Relaxed structures: Hf2ZrNi4As4

In Hf2ZrNi4As4, a fraction x of the Ni atoms was replaced by Pd. Every composition used one cell of 11 atoms with 4 of these sites, and the atoms and the lattice relaxed.

Hf2ZrNi4As4 (I-42m), relaxed in HSE06:
{"group": "I-42m", "cell": {"a": 5.756, "c": 11.38}, "sites": [["As", "4c", 0, 0.5, 0], ["As", "4e", 0, 0, 0.2554], ["Hf", "4d", 0, 0.5, 0.25], ["Ni", "8i", 0.2469, 0.2469, 0.3756], ["Zr", "2a", 0, 0, 0]]}

Hf2ZrNi4As4 (I-42m), relaxed in r2SCAN+rVV10:
{"group": "I-42m", "cell": {"a": 5.748, "c": 11.355}, "sites": [["As", "4c", 0, 0.5, 0], ["As", "4e", 0, 0, 0.2572], ["Hf", "4d", 0, 0.5, 0.25], ["Ni", "8i", 0.2484, 0.2484, 0.3749], ["Zr", "2a", 0, 0, 0]]}

Hf2ZrNi3PdAs4 (Cm), relaxed in PBEsol:
{"group": "Cm", "cell": {"a": 8.188, "b": 8.24, "c": 6.972, "beta": 124.66}, "sites": [["As", "2a", 0.2435, 0, 0.5032], ["As", "2a", 0.2461, 0.5, 0.4808], ["As", "4b", 0.2595, 0.2367, 0.0053], ["Hf", "4b", 0.4958, 0.2529, 0.4953], ["Ni", "2a", 0.1199, 0, 0.7448], ["Ni", "4b", 0.1275, 0.2516, 0.2512], ["Pd", "2a", 0.1199, 0.5, 0.7611], ["Zr", "2a", 0.0051, 0, 0.0065]]}

Hf2ZrNi3PdAs4 (Cm), relaxed in r2SCAN:
{"group": "Cm", "cell": {"a": 8.242, "b": 8.289, "c": 7.017, "beta": 124.74}, "sites": [["As", "2a", 0.2528, 0, 0.5189], ["As", "2a", 0.2574, 0.5, 0.4975], ["As", "4b", 0.2406, 0.2634, 0.9943], ["Hf", "4b", 0.0042, 0.2472, 0.5048], ["Ni", "2a", 0.3809, 0.5, 0.2559], ["Ni", "4b", 0.372, 0.249, 0.7475], ["Pd", "2a", 0.3803, 0, 0.2406], ["Zr", "2a", 0.495, 0.5, 0.9939]]}

Hf2ZrNi3PdAs4 (Cm), relaxed in r2SCAN+rVV10:
{"group": "Cm", "cell": {"a": 8.209, "b": 8.261, "c": 6.987, "beta": 124.67}, "sites": [["As", "2a", 0.2425, 0, 0.5023], ["As", "2a", 0.247, 0.5, 0.4806], ["As", "4b", 0.2599, 0.2361, 0.0056], ["Hf", "4b", 0.496, 0.2524, 0.4955], ["Ni", "2a", 0.1196, 0, 0.7442], ["Ni", "4b", 0.1279, 0.2516, 0.2517], ["Pd", "2a", 0.1189, 0.5, 0.7615], ["Zr", "2a", 0.0045, 0, 0.0058]]}

Hf2ZrNi2Pd2As4 (Fmm2), relaxed in PBEsol:
{"group": "Fmm2", "cell": {"a": 8.223, "b": 8.31, "c": 11.803}, "sites": [["As", "4a", 0, 0, 0.2461], ["As", "4a", 0, 0, 0.7369], ["As", "8b", 0.25, 0.25, 0.007], ["Hf", "8b", 0.25, 0.25, 0.2444], ["Ni", "8c", 0, 0.2487, 0.6268], ["Pd", "8d", 0.2474, 0, 0.3765], ["Zr", "4a", 0, 0, 0.0077]]}

Hf2ZrNi2Pd2As4 (Fmm2), relaxed in r2SCAN:
{"group": "Fmm2", "cell": {"a": 8.277, "b": 8.351, "c": 11.89}, "sites": [["As", "4a", 0, 0, 0.2454], ["As", "4a", 0, 0, 0.737], ["As", "8b", 0.25, 0.25, 0.0076], ["Hf", "8b", 0.25, 0.25, 0.2442], ["Ni", "8c", 0, 0.2492, 0.6274], ["Pd", "8d", 0.248, 0, 0.3759], ["Zr", "4a", 0, 0, 0.0073]]}

Hf2ZrNi2Pd2As4 (Fmm2), relaxed in r2SCAN+rVV10:
{"group": "Fmm2", "cell": {"a": 8.242, "b": 8.327, "c": 11.846}, "sites": [["As", "4a", 0, 0, 0.2453], ["As", "4a", 0, 0, 0.7367], ["As", "8b", 0.25, 0.25, 0.0075], ["Hf", "8b", 0.25, 0.25, 0.2444], ["Ni", "8c", 0, 0.2486, 0.6271], ["Pd", "8d", 0.247, 0, 0.3763], ["Zr", "4a", 0, 0, 0.0073]]}

Hf2ZrNiPd3As4 (Cm), relaxed in PBEsol:
{"group": "Cm", "cell": {"a": 8.459, "b": 8.412, "c": 7.169, "beta": 125.02}, "sites": [["As", "2a", 0.2488, 0, 0.5156], ["As", "2a", 0.2593, 0.5, 0.5023], ["As", "4b", 0.2517, 0.2366, 0.9922], ["Hf", "4b", 0.0007, 0.2462, 0.5057], ["Ni", "2a", 0.1186, 0, 0.742], ["Pd", "2a", 0.1184, 0.5, 0.7536], ["Pd", "4b", 0.1258, 0.2524, 0.2494], ["Zr", "2a", 0.4984, 0.5, 0.9919]]}

Hf2ZrNiPd3As4 (Cm), relaxed in r2SCAN:
{"group": "Cm", "cell": {"a": 8.515, "b": 8.477, "c": 7.215, "beta": 125.1}, "sites": [["As", "2a", 0.2481, 0, 0.5154], ["As", "2a", 0.2609, 0.5, 0.5031], ["As", "4b", 0.251, 0.2363, 0.9915], ["Hf", "4b", 0.0009, 0.2461, 0.506], ["Ni", "2a", 0.118, 0, 0.7411], ["Pd", "2a", 0.1181, 0.5, 0.7514], ["Pd", "4b", 0.1262, 0.2517, 0.2509], ["Zr", "2a", 0.4989, 0.5, 0.9923]]}

Hf2ZrNiPd3As4 (Cm), relaxed in r2SCAN+rVV10:
{"group": "Cm", "cell": {"a": 8.485, "b": 8.439, "c": 7.183, "beta": 125.03}, "sites": [["As", "2a", 0.2479, 0, 0.5152], ["As", "2a", 0.261, 0.5, 0.5035], ["As", "4b", 0.2517, 0.2358, 0.9917], ["Hf", "4b", 0.0007, 0.2466, 0.5057], ["Ni", "2a", 0.1183, 0, 0.7411], ["Pd", "2a", 0.1174, 0.5, 0.7535], ["Pd", "4b", 0.1261, 0.2528, 0.2499], ["Zr", "2a", 0.4984, 0.5, 0.9923]]}

Hf2ZrPd4As4 (I-42m), relaxed in PBEsol:
{"group": "I-42m", "cell": {"a": 6.052, "c": 11.846}, "sites": [["As", "4c", 0, 0.5, 0], ["As", "4e", 0, 0, 0.2527], ["Hf", "4d", 0, 0.5, 0.25], ["Pd", "8i", 0.2482, 0.2482, 0.3738], ["Zr", "2a", 0, 0, 0]]}

Hf2ZrPd4As4 (I-42m), relaxed in r2SCAN:
{"group": "I-42m", "cell": {"a": 6.098, "c": 11.9}, "sites": [["As", "4c", 0, 0.5, 0], ["As", "4e", 0, 0, 0.2524], ["Hf", "4d", 0, 0.5, 0.25], ["Pd", "8i", 0.2487, 0.2487, 0.373], ["Zr", "2a", 0, 0, 0]]}

Hf2ZrPd4As4 (I-42m), relaxed in r2SCAN+rVV10:
{"group": "I-42m", "cell": {"a": 6.074, "c": 11.863}, "sites": [["As", "4c", 0, 0.5, 0], ["As", "4e", 0, 0, 0.2522], ["Hf", "4d", 0, 0.5, 0.25], ["Pd", "8i", 0.2479, 0.2479, 0.3734], ["Zr", "2a", 0, 0, 0]]}
